Computed properties of La2Ni3PtSi2Ge2 (I212121)

This crystal was built from La2Ni3PtGe4 (P-4m2) by replacing 50% of the Ge by Si in an ordered pattern.

The geometry is from r2SCAN (our DFT code, 500 eV cutoff) under symmetry constraints. Values from the hybrid HSE06 (our DFT code), PBEsol (our DFT code) and the machine-learned potential SevenNet-0 follow a separate relaxation.

Computing times, on virtual CPUs of a shared AMD EPYC server
Method | k-points | One run
r2SCAN (our DFT code) | 5×5×5 | 2.1 min on 2 CPUs
PBEsol (our DFT code) | 5×5×5 | 2.4 min on 1 CPU
mBEEF (VASP) | 5×5×5 | not given
r2SCAN+rVV10 (our DFT code) | 5×5×5 | 1.9 min on 2 CPUs
HISS (our DFT code) | 5×5×5 | 3.4 min on 12 CPUs
HSE06 (our DFT code) | 5×5×5 | 3.2 min on 12 CPUs
SevenNet-0 | n/a | under 1 s on 1 CPU
One run is the wall time to compute the 20-atom cell from scratch, at fixed geometry with those k-points, plus any analysis of its bands, orbitals and charges, which differs between methods.

The properties listed below are for a state with no moment on Ni. HSE06 tends to make a metal's bands too wide and its moments too large, so a GGA is often nearer to measurement. The density of states is a broadened average over interpolated bands, and can be 20% or more from the value at the Fermi level itself.

data_La2Ni3PtSi2Ge2
_symmetry_space_group_name_H-M 'I212121'
_symmetry_Int_Tables_number 24
_cell_length_a 5.869
_cell_length_b 5.889
_cell_length_c 19.747
_cell_angle_alpha 90
_cell_angle_beta 90
_cell_angle_gamma 90
loop_
_atom_site_label
_atom_site_fract_x
_atom_site_fract_y
_atom_site_fract_z
Ni1 0.25 0.4922 0
Ni2 0 0.25 0.8117
Ni3 0 0.25 0.3068
Ge1 0.2554 0 0.25
Si1 0.7453 0 0.25
Si2 0 0.25 0.9329
Ge2 0 0.25 0.4311
La1 0 0.25 0.6278
La2 0 0.25 0.1292
Pt1 0.25 0.0113 0

Property | Method and value
Formation energy (eV/atom) | r2SCAN gives −0.829, HSE06 gives −0.871, PBEsol gives −0.858, SevenNet-0 gives −0.842
Volume per atom (Å³) | r2SCAN gives 17.06, HSE06 gives 16.94, PBEsol gives 16.65, SevenNet-0 gives 17.33
Bulk modulus (GPa) | SevenNet-0 gives 119
Density of states within 0.4 eV of E_F (states/eV per atom) | r2SCAN gives 0.56, HSE06 gives 0.43, PBEsol gives 0.58

It has no band gap in r2SCAN. It has none in HISS or HSE06 either. PBEsol in the program GPAW has no result, as it didn't converge within the allowed steps.

At 0 K, SevenNet-0 finds no imaginary vibration in a supercell of 80 atoms.